CsZnCl3 (Pm-3m)

CsZnCl3 was derived from CsCdCl3 (Pm-3m) by replacing Cd by Zn.

How was it computed?
VASP relaxed the cell in r2SCAN, with PBE PAW potentials (Cl, Zn, Cs_sv), a 450 eV cutoff, Gaussian smearing of 0.02 eV. That geometry also served for G0W0@PBE (VASP). A copy was also relaxed with PBEsol (VASP).

Computing times, on virtual CPUs of a shared Intel Xeon server
Method | k-points | One run
r2SCAN (VASP) | 5×5×5 | not given
r2SCAN (GPAW) | 5×5×5 | 44 s on 2 CPUs
PBEsol (VASP) | 5×5×5 | not given
mBJ (VASP) | 5×5×5 | not given
HSE06@PBE (GPAW) | 3×3×3 | 20 s on 2 CPUs
G0W0@PBE (VASP) | 2×2×2 | not given
One run is the wall time to compute the 5-atom cell from scratch, at fixed geometry with those k-points, plus any analysis of its bands, orbitals and charges, which differs between methods.

A machine-learned potential finds that this structure, once disturbed, distorts and gains at least 86 meV per atom. The G0W0@PBE gap is rough, as its k-mesh is coarse.

Where are the atoms?
data_CsZnCl3
_symmetry_space_group_name_H-M 'Pm-3m'
_symmetry_Int_Tables_number 221
_cell_length_a 5.011
_cell_length_b 5.011
_cell_length_c 5.011
_cell_angle_alpha 90
_cell_angle_beta 90
_cell_angle_gamma 90
loop_
_atom_site_label
_atom_site_fract_x
_atom_site_fract_y
_atom_site_fract_z
Cl1 0 0.5 0.5
Zn1 0.5 0.5 0.5
Cs1 0 0 0

Zn has 6 Cl at 2.51 Å.

What does the calculation predict?
Property | r2SCAN | G0W0@PBE | PBEsol
Band gap (eV) | 2.04 | 3.04 | 1.39
Formation energy (eV/atom) | −1.711 | n/a | −1.501
Volume per atom (Å³) | 25.16 | n/a | 24.37
Bulk modulus (GPa) | n/a | n/a | 42
Harmonic-mean electron mass (m_e) | 0.244 | n/a | 0.209
Mean electronic permittivity | n/a | n/a | 4.00

In r2SCAN the gap is indirect; the valence edge is mainly Cl p; the conduction edge is mainly Zn s. mBJ in the program VASP disagrees on the harmonic-mean electron mass, giving 0.344 m_e.

What is known of its stability?
At 0 K, PBEsol finds no imaginary vibration at the zone centre, though the machine-learned potential MACE-MPA-0+D3(BJ) finds it unstable, with imaginary vibration in a supercell of 40 atoms (down to 35i cm⁻¹).